Relaxed structures: WMoTe4

The amount of Bi in WMoTe4 was varied, by putting it in place of one Te atom (next to 3 Mo) in cells of 24 and 6 atoms. In each cell the atoms and the lattice relaxed.

Bi substituting for Te (next to 3 Mo) in WMoTe4 (P-6m2), 6.25% Bi, relaxed in rev-vdW-DF2 (VASP):
{"group": "P3m1", "cell": {"a": 7.063, "c": 14.066}, "sites": [["Bi", "1a", 0, 0, 0.8562], ["Mo", "1b", "1/3", "2/3", 0.0006], ["Mo", "3d", 0.3298, 0.1649, 0.0021], ["Te", "1a", 0, 0, 0.1308], ["Te", "1b", "1/3", "2/3", 0.3696], ["Te", "1b", "1/3", "2/3", 0.6303], ["Te", "3d", 0.0002, 0.5001, 0.8726], ["Te", "3d", 0.3332, 0.1666, 0.3702], ["Te", "3d", 0.334, 0.167, 0.6294], ["Te", "3d", 0.5004, 0.0007, 0.1301], ["W", "1a", 0, 0, 0.5001], ["W", "3d", 0.0011, 0.5006, 0.4998]]}

Bi substituting for Te (next to 3 Mo) in WMoTe4 (P-6m2), 25% Bi, relaxed in rev-vdW-DF2 (VASP):
6
Lattice="3.4714 0 0 -1.7357 3.0063 0 0 0 14.6534" pbc="T T T"
Mo 0 0 0.162
Te 0 2.004 1.979
Te 0 0 5.435
W 0 2.004 7.285
Te 0 0 9.136
Bi 0 2.004 12.636
